Tetragonal Pb3HfTi2O9 from first principles

Pb3HfTi2O9 was modelled from Pb3ZrTi2O9 (P4/mmm; itself made from PbTiO3 by substitution) by replacing Zr by Hf.

The geometry is from PBEsol (Quantum ESPRESSO, 80 Ry cutoff) under symmetry constraints. Single-point runs followed with the hybrid PBEsol0 (our DFT code). Values from PBE+U (our DFT code; an effective U of 4 eV on Ti d (orthogonalised atomic orbitals)) follow a separate relaxation.

Computing times, on virtual CPUs of a shared Intel Xeon (Granite Rapids) server
Method | k-points | One run
PBEsol (Quantum ESPRESSO) | 6×6×2 | not given
PBE+U (our DFT code) | 6×6×2 | 49 s on 1 CPU
LAK (VASP) | 6×6×2 | not given
PBEsol0 (our DFT code) | 4×4×1 | 5.1 min on 1 CPU
One run is the wall time to compute the 15-atom cell from scratch, at fixed geometry with those k-points, plus any analysis of its bands, orbitals and charges, which differs between methods.

A machine-learned potential finds that this structure, once disturbed, distorts and gains at least 34 meV per atom. Spin-orbit coupling is left out of the properties listed below, though the crystal holds Pb.

The crystal is tetragonal (P4/mmm). Its primitive cell in fractional coordinates:
a, b, c = 4, 4, 11.878 Å; α, β, γ = 90°, 90°, 90°
O 0.5 0 0.1629
O 0.5 0.5 0
O 0 0.5 0.1629
O 0.5 0 0.5
O 0.5 0.5 0.3239
O 0 0.5 0.5
O 0.5 0 0.8371
O 0.5 0.5 0.6762
O 0 0.5 0.8371
Ti 0.5 0.5 0.1632
Ti 0.5 0.5 0.8368
Hf 0.5 0.5 0.5
Pb 0 0 0
Pb 0 0 0.3225
Pb 0 0 0.6775

At 0 K, PBE+U finds it unstable, with imaginary vibration at the zone centre (down to 161i cm⁻¹).

Band gap (eV): PBEsol gives 1.63, PBEsol0 gives 3.53, PBE+U gives 2.21
Formation energy (eV/atom): PBEsol gives −2.431
Volume per atom (Å³): PBEsol gives 12.67, PBE+U gives 13.25
Harmonic-mean electron mass (m_e): PBE+U gives 0.974
Highest TO phonon at Γ (cm⁻¹): PBE+U gives 714

In PBEsol the gap is direct; the valence edge is mainly O p and Pb s; the conduction edge is mainly Ti d. Local-orbital PBE in the program CP2K disagrees on the harmonic-mean electron mass, giving 0.703 m_e.